Relaxed structures: ZnTe

In ZnTe, a fraction x of the Te atoms was replaced by S. Every composition used one cell of 8 atoms with 4 of these sites, and the atoms and the lattice relaxed.

Zn4Te3S (P-43m), relaxed in PBE (VASP):
{"group": "P-43m", "cell": {"a": 5.999}, "sites": [["S", "1b", 0.5, 0.5, 0.5], ["Te", "3d", 0, 0, 0.5], ["Zn", "4e", 0.2658, 0.2658, 0.2658]]}

Zn4TeS3 (P-43m), relaxed in PBE (VASP):
{"group": "P-43m", "cell": {"a": 5.634}, "sites": [["S", "3c", 0, 0.5, 0.5], ["Te", "1a", 0, 0, 0], ["Zn", "4e", 0.2648, 0.2648, 0.7352]]}
